Relaxed structures: TiNb3Mo4

The amount of Hf in TiNb3Mo4 was varied, by putting it in place of one Nb atom (site 1 of 2) in cells of 32 and 16 atoms. In each cell the atoms and the lattice relaxed.

TiNb3Mo4 (Pmmm), relaxed in PBEsol (our DFT code):
{"group": "Pmmm", "cell": {"a": 3.184, "b": 4.501, "c": 8.966}, "sites": [["Mo", "1f", 0.5, 0.5, 0], ["Mo", "1h", 0.5, 0.5, 0.5], ["Mo", "2s", 0.5, 0, 0.2493], ["Nb", "1c", 0, 0, 0.5], ["Nb", "2r", 0, 0.5, 0.2459], ["Ti", "1a", 0, 0, 0]]}

TiNb3Mo4 (Pmmm), relaxed in vdW-DF2 (VASP):
{"group": "Pmmm", "cell": {"a": 3.284, "b": 4.642, "c": 9.241}, "sites": [["Mo", "1f", 0.5, 0.5, 0], ["Mo", "1h", 0.5, 0.5, 0.5], ["Mo", "2s", 0.5, 0, 0.2489], ["Nb", "1c", 0, 0, 0.5], ["Nb", "2r", 0, 0.5, 0.246], ["Ti", "1a", 0, 0, 0]]}

TiNb3Mo4 (Pmmm), relaxed in r2SCAN+SOC (our DFT code):
{"group": "Pmmm", "cell": {"a": 3.21, "b": 4.54, "c": 9.032}, "sites": [["Mo", "1f", 0.5, 0.5, 0], ["Mo", "1h", 0.5, 0.5, 0.5], ["Mo", "2s", 0.5, 0, 0.2498], ["Nb", "1c", 0, 0, 0.5], ["Nb", "2r", 0, 0.5, 0.2455], ["Ti", "1a", 0, 0, 0]]}

TiNb3Mo4 (Pmmm), relaxed in HSE06 (our DFT code):
{"group": "Pmmm", "cell": {"a": 3.193, "b": 4.538, "c": 8.944}, "sites": [["Mo", "1f", 0.5, 0.5, 0], ["Mo", "1h", 0.5, 0.5, 0.5], ["Mo", "2s", 0.5, 0, 0.2493], ["Nb", "1c", 0, 0, 0.5], ["Nb", "2r", 0, 0.5, 0.2454], ["Ti", "1a", 0, 0, 0]]}

Hf substituting for Nb (site 1 of 2) in TiNb3Mo4 (Pmmm), 8.33% Hf, relaxed in r2SCAN (our DFT code):
{"group": "Fmmm", "cell": {"a": 9.094, "b": 12.86, "c": 18.063}, "sites": [["Hf", "4b", 0, 0, 0.5], ["Mo", "16k", 0.25, 0.1247, 0.25], ["Mo", "16m", 0, 0.1245, 0.1258], ["Mo", "16m", 0, 0.1267, 0.3727], ["Mo", "16o", 0.2466, 0.1265, 0], ["Nb", "4a", 0, 0, 0], ["Nb", "8h", 0, 0.2499, 0], ["Nb", "16j", 0.25, 0.25, 0.1275], ["Nb", "16n", 0.2494, 0, 0.3727], ["Ti", "8c", 0, 0.25, 0.25], ["Ti", "8i", 0, 0, 0.2496]]}

Hf substituting for Nb (site 1 of 2) in TiNb3Mo4 (Pmmm), 8.33% Hf, relaxed in PBEsol (our DFT code):
{"group": "Fmmm", "cell": {"a": 9.013, "b": 12.747, "c": 17.954}, "sites": [["Hf", "4b", 0, 0, 0.5], ["Mo", "16k", 0.25, 0.1247, 0.25], ["Mo", "16m", 0, 0.1246, 0.1259], ["Mo", "16m", 0, 0.1265, 0.3728], ["Mo", "16o", 0.2469, 0.1263, 0], ["Nb", "4a", 0, 0, 0], ["Nb", "8h", 0, 0.2499, 0], ["Nb", "16j", 0.25, 0.25, 0.1272], ["Nb", "16n", 0.2496, 0, 0.3729], ["Ti", "8c", 0, 0.25, 0.25], ["Ti", "8i", 0, 0, 0.2497]]}

Hf substituting for Nb (site 1 of 2) in TiNb3Mo4 (Pmmm), 8.33% Hf, relaxed in vdW-DF2 (VASP):
{"group": "Fmmm", "cell": {"a": 9.296, "b": 13.158, "c": 18.502}, "sites": [["Hf", "4b", 0, 0, 0.5], ["Mo", "16k", 0.25, 0.1247, 0.25], ["Mo", "16m", 0, 0.1246, 0.1261], ["Mo", "16m", 0, 0.1266, 0.3724], ["Mo", "16o", 0.2466, 0.1264, 0], ["Nb", "4a", 0, 0, 0], ["Nb", "8h", 0, 0.25, 0], ["Nb", "16j", 0.25, 0.25, 0.1272], ["Nb", "16n", 0.2495, 0, 0.373], ["Ti", "8c", 0, 0.25, 0.25], ["Ti", "8i", 0, 0, 0.2496]]}

Hf substituting for Nb (site 1 of 2) in TiNb3Mo4 (Pmmm), 8.33% Hf, relaxed in r2SCAN+SOC (our DFT code):
{"group": "Fmmm", "cell": {"a": 9.09, "b": 12.86, "c": 18.074}, "sites": [["Hf", "4b", 0, 0, 0.5], ["Mo", "16k", 0.25, 0.1247, 0.25], ["Mo", "16m", 0, 0.1246, 0.1258], ["Mo", "16m", 0, 0.1266, 0.3728], ["Mo", "16o", 0.2466, 0.1265, 0], ["Nb", "4a", 0, 0, 0], ["Nb", "8h", 0, 0.25, 0.5], ["Nb", "16j", 0.25, 0.25, 0.1275], ["Nb", "16n", 0.2494, 0, 0.3728], ["Ti", "8c", 0, 0.25, 0.25], ["Ti", "8i", 0, 0, 0.2496]]}

Hf substituting for Nb (site 1 of 2) in TiNb3Mo4 (Pmmm), 8.33% Hf, relaxed in HSE06 (our DFT code):
{"group": "Fmmm", "cell": {"a": 9.135, "b": 12.827, "c": 17.803}, "sites": [["Hf", "4b", 0, 0, 0.5], ["Mo", "16k", 0.25, 0.1246, 0.25], ["Mo", "16m", 0, 0.1244, 0.126], ["Mo", "16m", 0, 0.1271, 0.372], ["Mo", "16o", 0.2462, 0.1267, 0], ["Nb", "4a", 0, 0, 0], ["Nb", "8h", 0, 0.2496, 0], ["Nb", "16j", 0.25, 0.25, 0.1277], ["Nb", "16n", 0.2492, 0, 0.3725], ["Ti", "8c", 0, 0.25, 0.25], ["Ti", "8i", 0, 0, 0.2493]]}

Hf substituting for Nb (site 1 of 2) in TiNb3Mo4 (Pmmm), 16.7% Hf, relaxed in r2SCAN (our DFT code):
{"group": "Fmmm", "cell": {"a": 6.437, "b": 9.103, "c": 18.109}, "sites": [["Hf", "4a", 0, 0, 0], ["Mo", "8e", 0.25, 0.25, 0], ["Mo", "8f", 0.25, 0.25, 0.25], ["Mo", "16n", 0.2464, 0, 0.3725], ["Nb", "4b", 0, 0, 0.5], ["Nb", "16m", 0, 0.2494, 0.1274], ["Ti", "8i", 0, 0, 0.2505]]}

Hf substituting for Nb (site 1 of 2) in TiNb3Mo4 (Pmmm), 16.7% Hf, relaxed in PBEsol (our DFT code):
{"group": "Fmmm", "cell": {"a": 6.386, "b": 9.015, "c": 17.994}, "sites": [["Hf", "4a", 0, 0, 0], ["Mo", "8e", 0.25, 0.25, 0], ["Mo", "8f", 0.25, 0.25, 0.25], ["Mo", "16n", 0.2468, 0, 0.3725], ["Nb", "4b", 0, 0, 0.5], ["Nb", "16m", 0, 0.2496, 0.1273], ["Ti", "8i", 0, 0, 0.2503]]}

Hf substituting for Nb (site 1 of 2) in TiNb3Mo4 (Pmmm), 16.7% Hf, relaxed in vdW-DF2 (VASP):
{"group": "Fmmm", "cell": {"a": 6.588, "b": 9.309, "c": 18.541}, "sites": [["Hf", "4a", 0, 0, 0], ["Mo", "8e", 0.25, 0.25, 0], ["Mo", "8f", 0.25, 0.25, 0.25], ["Mo", "16n", 0.2465, 0, 0.3722], ["Nb", "4b", 0, 0, 0.5], ["Nb", "16m", 0, 0.2493, 0.1272], ["Ti", "8i", 0, 0, 0.2504]]}

Hf substituting for Nb (site 1 of 2) in TiNb3Mo4 (Pmmm), 16.7% Hf, relaxed in r2SCAN+SOC (our DFT code):
{"group": "Fmmm", "cell": {"a": 6.437, "b": 9.101, "c": 18.113}, "sites": [["Hf", "4a", 0, 0, 0], ["Mo", "8e", 0.25, 0.25, 0], ["Mo", "8f", 0.25, 0.25, 0.25], ["Mo", "16n", 0.2465, 0, 0.3725], ["Nb", "4b", 0, 0, 0.5], ["Nb", "16m", 0, 0.2494, 0.1274], ["Ti", "8i", 0, 0, 0.2504]]}

Hf substituting for Nb (site 1 of 2) in TiNb3Mo4 (Pmmm), 16.7% Hf, relaxed in HSE06 (our DFT code):
{"group": "Fmmm", "cell": {"a": 6.421, "b": 9.147, "c": 17.848}, "sites": [["Hf", "4b", 0, 0, 0.5], ["Mo", "8e", 0.25, 0.25, 0], ["Mo", "8f", 0.25, 0.25, 0.25], ["Mo", "16n", 0.2454, 0, 0.1282], ["Nb", "4a", 0, 0, 0], ["Nb", "16m", 0, 0.2493, 0.3723], ["Ti", "8i", 0, 0, 0.2492]]}
